Crystal record: Mg2AsF (R3m)

Mg2AsF was modelled from Mg2AsCl (R3m; itself made from CdTe by substitution) by replacing Cl by F.

We optimised the atoms and lattice with plane-wave PBE in ABINIT, keeping the symmetry. We then ran the hybrid HSE06 (VASP) and PBEsol+SOC (VASP) on the result. For comparison we relaxed it with the machine-learned potential PET-MAD-S 1.6.

Computing times, on virtual CPUs of a shared server
Method | k-points | One run
PBE (ABINIT) | 7×7×7 | 2 min on 4 CPUs
PBEsol+SOC (VASP) | 7×7×7 | not given
r2SCAN (VASP) | 7×7×7 | not given
HSE06 (VASP) | 4×4×4 | not given
PET-MAD-S 1.6 | n/a | under 1 s on 1 CPU
One run is the wall time to compute the 4-atom cell from scratch, at fixed geometry with those k-points, plus any analysis of its bands, orbitals and charges, which differs between methods.

The cell's proportions changed by 45% as it relaxed. A machine-learned potential finds that this structure, once disturbed, distorts and gains at least 247 meV per atom.

The crystal is trigonal (R3m). Its primitive cell in POSCAR format:
Mg2AsF
1.0
0 -2.1999 -3.8104
0 -4.3998 0
-4.553 2.1999 1.2701
Mg F As
2 1 1
Direct
0.0067 0.0067 0.0202
0.5375 0.5375 0.6124
0.8615 0.8615 0.5844
0.3443 0.3443 0.0329

Property | Method and value
Band gap (eV) | PBE gives 0.99, HSE06 gives 1.77, PBEsol+SOC gives 0.83
Formation energy (eV/atom) | PBE gives −1.341, PET-MAD-S 1.6 gives −1.536
Volume per atom (Å³) | PBE gives 19.08, PET-MAD-S 1.6 gives 18.38
Harmonic-mean electron mass (m_e) | PBE gives 0.121
Harmonic-mean hole mass (m_e) | PBE gives 0.28
Highest TO phonon at Γ (cm⁻¹) | PET-MAD-S 1.6 gives 416

In PBE the gap is direct; the valence edge is mainly As p; the conduction edge is mainly As s and Mg s.

At 0 K, PBE in the program VASP finds it unstable, with imaginary vibration at the zone centre (down to 145i cm⁻¹).